Tetragonal AgAlSnTe4 from first principles

The starting structure is a calculated one, made by putting other elements into a structure from the Materials Project or the Crystallography Open Database and relaxing it with the learned potential PET-OMat.

We optimised the atoms and lattice with plane-wave r2SCAN in VASP, keeping the symmetry. We then ran the hybrid HSE06 (VASP) on the result. For comparison we relaxed it with PBEsol (GPAW).

Computing times, on virtual CPUs of a shared Intel Xeon server
Method | k-points | One run
r2SCAN (VASP) | 8×8×8 | not given
r2SCAN (GPAW) | 8×8×8 | 8.1 min on 8 CPUs
PBEsol (GPAW) | 8×8×8 | 3.1 min on 4 CPUs
MS2 (VASP) | 8×8×8 | not given
SOGGA11-X (VASP) | 4×4×4 | not given
HSE06 (VASP) | 8×8×8 | not given
One run is the wall time to compute the 7-atom cell from scratch, at fixed geometry with those k-points, plus any analysis of its bands, orbitals and charges, which differs between methods. HSE06 (VASP) takes its exact exchange from every second k-point along each axis.

Spin-orbit coupling is left out of the properties listed below, though the crystal holds Te.

Band gap (eV): r2SCAN gives 0.90, HSE06 gives 1.33, PBEsol gives 0.34
Formation energy (eV/atom): r2SCAN gives −0.332, PBEsol gives −0.211
Volume per atom (Å³): r2SCAN gives 33.94, PBEsol gives 31.95
Harmonic-mean electron mass (m_e): r2SCAN gives 0.400, PBEsol gives 0.315

In r2SCAN the gap is indirect; the valence edge is mainly Te p; the conduction edge is mainly Te p and Sn s. SOGGA11-X typically makes a semiconductor's gap 1.6 eV too wide. The hybrid SOGGA11-X in the program VASP disagrees on the band gap, giving 2.83 eV.

At 0 K, the machine-learned potential MACE-MPA-0 finds no imaginary vibration in a supercell of 56 atoms.

The crystal is tetragonal (I-4). Its primitive cell in POSCAR format:
AgAlSnTe4
1.0
-3.1629 3.1629 5.9381
3.1629 -3.1629 5.9381
3.1629 3.1629 -5.9381
Al Ag Sn Te
1 1 1 4
Direct
0.25 0.75 0.5
0 0 0
0.5 0.5 0
0.3994 0.8973 0.0146
0.1027 0.1173 0.5021
0.8827 0.3848 0.9854
0.6152 0.6006 0.4979